Computed properties of In5GaAl2P6As2 (Cm)

In5GaAl2P6As2 was built from Ga3AlP3As (R3m; itself made from GaP by substitution) by replacing 83.3% of the Ga by In in an ordered pattern.

How was it computed?
Structure relaxed by PBE in the program VASP. Also run on that structure: the hybrid HSE06@PBE (GPAW).

Computing times, on virtual CPUs of a shared server
Method | k-points | One run
PBE (VASP) | 7×4×7 | not given
HSE06@PBE (GPAW) | 4×2×4 | 13 min on 8 CPUs
One run is the wall time to compute the 16-atom cell from scratch, at fixed geometry with those k-points, plus any analysis of its bands, orbitals and charges, which differs between methods.

The formation energy's elemental references include orthorhombic P.

Where are the atoms?
The crystal is monoclinic, Cm (No. 8), with a = 27.172 Å, b = 4.125 Å, c = 7.149 Å, β = 95.1°. Its sites are Al 2a (0.4984, 0, 0.499), 2a (0.9959, 0, 0.999); P 2a (0.2227, 0, 0.393), 2a (0.7203, 0, 0.922), 2a (0.3453, 0, 0.781), 2a (0.8397, 0, 0.280), 2a (0.4710, 0, 0.159), 2a (0.9727, 0, 0.656); In 2a (0.1277, 0, 0.373), 2a (0.6255, 0, 0.879), 2a (0.2509, 0, 0.750), 2a (0.3752, 0, 0.128), 2a (0.8770, 0, 0.622); Ga 2a (0.7510, 0, 0.249); As 2a (0.0867, 0, 0.030), 2a (0.5899, 0, 0.529).

What does the calculation predict?
Property | PBE | HSE06@PBE
Band gap (eV) | 0.41 | 1.07
Formation energy (eV/atom) | −0.305 | n/a
Volume per atom (Å³) | 24.94 | n/a

In PBE the gap is direct in this ordered cell; the valence edge is mainly As p; the conduction edge is mainly P s and In s. The tight-binding model GFN1-xTB has no result, as it failed a test of convergence.

What is known of its stability?
At 0 K, the machine-learned potential SevenNet-l3i5 finds no imaginary vibration in a supercell of 32 atoms. Its PBE energy of mixing from Ga3AlP3As and In3AlP3As in the R3m structure is +9 meV/atom.